Crystal record: CdHg2Mg2S4Se (Imm2)

CdHg2Mg2S4Se was derived from Cd3Zn2S4Se (Imm2; itself made from CdS by substitution) by replacing Zn by Mg, then replacing 66.7% of the Cd by Hg in an ordered pattern.

How was it computed?
r2SCAN: meta-GGA DFT (VASP), gave the structure
PBEsol: plane-wave DFT (VASP), relaxed for itself

Computing times, on virtual CPUs of a shared Intel Xeon server
Method | k-points | One run
r2SCAN (VASP) | 8×8×8 | not given
r2SCAN (GPAW) | 8×8×8 | 27 min on 8 CPUs
PBEsol (VASP) | 8×8×8 | not given
r2SCAN-L (VASP) | 8×8×8 | not given
r2SCAN+D3(BJ) (VASP) | 8×8×8 | not given
One run is the wall time to compute the 10-atom cell from scratch, at fixed geometry with those k-points, plus any analysis of its bands, orbitals and charges, which differs between methods.

A machine-learned potential finds that this structure, once disturbed, distorts and gains at least 29 meV per atom. The formation energy's elemental references include the S8 molecule. The density of states is a broadened average over interpolated bands, and can be 20% or more from the value at the Fermi level itself.

Where are the atoms?
The crystal is orthorhombic (Imm2). Its primitive cell in JSON:
{"lattice_angstrom": [[-3.857, 0.0, 0.0], [0.0, 5.416, 0.0], [1.9285, -2.708, -9.7345]], "species": ["S", "S", "S", "S", "Mg", "Mg", "Se", "Hg", "Hg", "Cd"], "fractional": [[0.7991, 0.2991, 0.5982], [0.3991, 0.8991, 0.7983], [0.2112, 0.7112, 0.4225], [0.9984, 0.4984, 0.9969], [0.9911, 0.9911, 0.9822], [0.8004, 0.8004, 0.6007], [0.594, 0.094, 0.188], [0.6021, 0.6021, 0.2042], [0.4008, 0.4008, 0.8015], [0.2037, 0.2037, 0.4075]]}

What does the calculation predict?
Method | Formation energy (eV/atom) | Volume per atom (Å³) | Density of states within 0.4 eV of E_F (states/eV per atom)
r2SCAN | −0.769 | 20.33 | 0.19
PBEsol | −0.664 | 19.84 | 0.22

It has no band gap in r2SCAN.